Relaxed structures: HfNb3O8

A uniaxial stress strained HfNb3O8 along [100]. Positive strain is tensile. Indices refer to the conventional cell of the ordered crystal (Cmmm). On the tetragonal axes of the simpler crystal in which Nb and Hf aren't told apart, [100] is of the type <110>. The atoms and the rest of the lattice relaxed, so that the only stress is the imposed one.

HfNb3O8 (Cmmm), -0.8% uniaxial strain along [100], relaxed in PBEsol (VASP):
{"group": "Cmmm", "cell": {"a": 6.771, "b": 6.887, "c": 6.086}, "sites": [["Hf", "2d", 0, 0, 0.5], ["Nb", "2a", 0, 0, 0], ["Nb", "4l", 0, 0.5, 0.2423], ["O", "4i", 0, 0.2923, 0], ["O", "4j", 0, 0.3024, 0.5], ["O", "8o", 0.202, 0, 0.2435]]}

HfNb3O8 (Cmmm), +1.6% uniaxial strain along [100], relaxed in PBEsol (VASP):
{"group": "Cmmm", "cell": {"a": 6.924, "b": 6.934, "c": 5.98}, "sites": [["Hf", "2d", 0, 0, 0.5], ["Nb", "2a", 0, 0, 0], ["Nb", "4l", 0, 0.5, 0.2467], ["O", "4g", 0.2077, 0.5, 0], ["O", "4h", 0.2011, 0.5, 0.5], ["O", "8n", 0, 0.2055, 0.242]]}

HfNb3O8 (Cmmm), +1.6% uniaxial strain along [100], other dimensions held, relaxed in PBEsol (VASP):
{"group": "Cmmm", "cell": {"a": 6.902, "b": 6.934, "c": 6.046}, "sites": [["Hf", "2d", 0, 0, 0.5], ["Nb", "2a", 0, 0, 0], ["Nb", "4l", 0, 0.5, 0.2452], ["O", "4g", 0.2067, 0.5, 0], ["O", "4h", 0.1991, 0.5, 0.5], ["O", "8n", 0, 0.2038, 0.2425]]}
